Relaxed structures: Sr2Au6AgZn

One point defect at a time was put into Sr2Au6AgZn: Au vacancy (site 1 of 2); Au vacancy (site 2 of 2). The perfect cell has 30 atoms. Its lattice was held, and the atoms relaxed.

Sr2Au6AgZn (C2/m), relaxed in r2SCAN:
{"group": "C2/m", "cell": {"a": 12.756, "b": 5.494, "c": 9.104, "beta": 132.42}, "sites": [["Ag", "2a", 0, 0, 0], ["Au", "4i", 0.2488, 0.5, 0.6036], ["Au", "8j", 0.0024, 0.2493, 0.2635], ["Sr", "4i", 0.239, 0.5, 0.1934], ["Zn", "2d", 0, 0.5, 0.5]]}

Sr2Au6AgZn (C2/m), relaxed in PBEsol:
{"group": "C2/m", "cell": {"a": 12.63, "b": 5.45, "c": 9.028, "beta": 132.59}, "sites": [["Ag", "2a", 0, 0, 0], ["Au", "4i", 0.2492, 0.5, 0.5975], ["Au", "8j", 0.0015, 0.2493, 0.2622], ["Sr", "4i", 0.2385, 0.5, 0.1957], ["Zn", "2d", 0, 0.5, 0.5]]}

Sr2Au6AgZn (C2/m), relaxed in r2SCAN+D3(BJ):
{"group": "C2/m", "cell": {"a": 12.648, "b": 5.467, "c": 9.036, "beta": 132.49}, "sites": [["Ag", "2a", 0, 0, 0], ["Au", "4i", 0.249, 0.5, 0.6005], ["Au", "8j", 0.001, 0.2492, 0.7396], ["Sr", "4i", 0.2383, 0.5, 0.1947], ["Zn", "2d", 0, 0.5, 0.5]]}

A neutral Au vacancy (site 1 of 2) in Sr2Au6AgZn (C2/m), 30-atom cell, relaxed in r2SCAN:
29
Lattice="-6.1699 0 6.6938 6.5861 0 6.7499 6.378 8.2415 0.028" pbc="T T T"
Sr 1.783 2.724 1.419
Au 4.81 4.12 1.8
Au 4.823 6.882 1.796
Zn 3.283 5.518 3.365
Au -0.577 2.734 4.062
Au 5.801 5.508 4.09
Au 1.781 1.37 4.845
Au 1.778 4.106 4.915
Au 8.159 6.872 4.873
Au 1.822 6.852 5.047
Sr -1.649 0 5.41
Sr 4.744 2.746 5.428
Ag 0.223 2.71 6.714
Ag 6.601 5.532 6.742
Ag 6.562 0 6.764
Sr 2.11 0 7.945
Sr 1.991 5.517 8.141
Au -1.449 1.382 8.468
Au 5.031 1.359 8.518
Au 5.018 4.121 8.521
Au 4.929 6.86 8.496
Au 0.972 2.658 9.378
Au 7.35 5.583 9.406
Zn 3.491 2.723 10.087
Zn -2.775 0 10.17
Au -0.228 0 10.713
Au 1.986 4.135 11.636
Au 2.03 1.389 11.769
Sr 4.952 5.495 12.15

A neutral Au vacancy (site 1 of 2) in Sr2Au6AgZn (C2/m), 30-atom cell, relaxed in PBEsol:
29
Lattice="-6.1241 0 6.6336 6.5058 0 6.6601 6.315 8.1745 0.0133" pbc="T T T"
Sr 1.747 2.701 1.399
Au 4.753 4.086 1.762
Au 4.782 6.831 1.779
Zn 3.243 5.468 3.323
Zn 3.346 0 3.429
Au -0.547 2.734 3.993
Au 5.768 5.441 4.006
Au 1.746 1.356 4.805
Au 8.061 6.819 4.818
Au 1.753 4.077 4.872
Au 1.798 6.803 4.988
Sr -1.608 0 5.317
Sr 4.695 2.714 5.354
Ag 6.449 0 6.646
Ag 0.204 2.694 6.644
Ag 6.519 5.48 6.657
Sr 2.056 0 7.872
Sr 1.938 5.474 8.046
Au 4.973 1.344 8.426
Au -1.457 1.369 8.365
Au 4.944 4.088 8.409
Au 4.858 6.806 8.379
Au 0.9 2.641 9.313
Au 7.215 5.533 9.326
Zn 3.434 2.706 9.97
Au -0.213 0 10.538
Au 1.944 4.098 11.519
Au 1.989 1.372 11.635
Sr 4.886 5.46 12.001

A neutral Au vacancy (site 2 of 2) in Sr2Au6AgZn (C2/m), 30-atom cell, relaxed in r2SCAN:
29
Lattice="-6.1699 0 6.6938 6.5861 0 6.7499 6.378 8.2415 0.028" pbc="T T T"
Sr 1.82 2.712 1.356
Au 4.783 4.111 1.809
Au 4.745 6.874 1.756
Au 7.125 8.085 2.819
Zn 3.329 5.504 3.386
Zn 9.619 8.206 3.406
Au 5.969 5.619 4.041
Au -0.561 2.773 4.061
Au 1.786 1.339 4.907
Au 1.795 4.119 4.931
Au 1.801 6.861 4.944
Sr -1.656 0.013 5.404
Sr 4.759 2.782 5.397
Ag 0.23 2.733 6.714
Ag 6.648 5.587 6.699
Ag 0.256 8.229 6.764
Sr 2.085 5.49 7.985
Sr 2.059 0.069 8.063
Au -1.361 1.368 8.509
Au 5.03 1.373 8.534
Au 5.018 4.141 8.495
Au 4.996 6.871 8.505
Au 0.975 2.785 9.373
Au 7.367 5.528 9.378
Zn 3.506 2.784 10.102
Au 5.936 8.161 10.887
Au 1.976 1.333 11.607
Au 1.942 4.11 11.704
Sr 4.836 5.44 12.198

A neutral Au vacancy (site 2 of 2) in Sr2Au6AgZn (C2/m), 30-atom cell, relaxed in PBEsol:
29
Lattice="-6.1241 0 6.6336 6.5058 0 6.6601 6.315 8.1745 0.0133" pbc="T T T"
Sr 1.791 2.689 1.346
Au 4.695 6.815 1.722
Au 4.736 4.083 1.768
Au 7.013 8.03 2.797
Zn 3.29 5.456 3.346
Zn 9.51 8.123 3.352
Au -0.532 2.749 3.981
Au 5.935 5.573 3.957
Au 1.757 1.339 4.844
Au 1.77 4.086 4.888
Au 1.769 6.807 4.893
Sr -1.64 0.013 5.34
Sr 4.721 2.761 5.32
Ag 0.205 2.707 6.638
Ag 6.567 5.542 6.61
Ag 0.231 8.164 6.685
Sr 2.025 5.446 7.903
Sr 1.997 0.064 7.981
Au -1.367 1.357 8.421
Au 4.954 1.356 8.425
Au 4.952 4.103 8.379
Au 4.927 6.812 8.395
Au 0.91 2.761 9.297
Au 7.237 5.474 9.296
Zn 3.446 2.761 9.976
Au 5.897 8.106 10.711
Au 1.934 1.329 11.49
Au 1.9 4.079 11.574
Sr 4.792 5.398 12.032

A neutral Au vacancy (site 2 of 2) in Sr2Au6AgZn (C2/m), 30-atom cell, relaxed in r2SCAN+D3(BJ):
29
Lattice="-6.1253 0 6.6429 6.5227 0 6.684 6.324 8.2005 0.0205" pbc="T T T"
Sr 1.793 2.702 1.339
Au 4.678 6.838 1.709
Au 4.719 4.091 1.77
Au 7.045 8.046 2.804
Zn 3.303 5.475 3.364
Zn 9.53 8.137 3.39
Au -0.543 2.758 4.005
Au 5.922 5.593 3.988
Au 1.776 1.312 4.898
Au 1.793 4.089 4.907
Au 1.803 6.828 4.921
Sr 4.721 2.766 5.342
Sr -1.635 0.017 5.362
Ag 6.608 5.586 6.631
Ag 0.206 2.716 6.656
Ag 0.257 8.19 6.71
Sr 2.044 5.458 7.924
Sr 2.019 0.064 7.978
Au -1.394 1.36 8.434
Au 4.957 1.365 8.432
Au 4.961 4.119 8.382
Au 4.927 6.834 8.415
Au 0.936 2.761 9.307
Au 7.283 5.5 9.311
Zn 3.466 2.777 9.999
Au 5.9 8.129 10.771
Au 1.973 1.337 11.529
Au 1.937 4.108 11.601
Sr 4.786 5.424 12.071
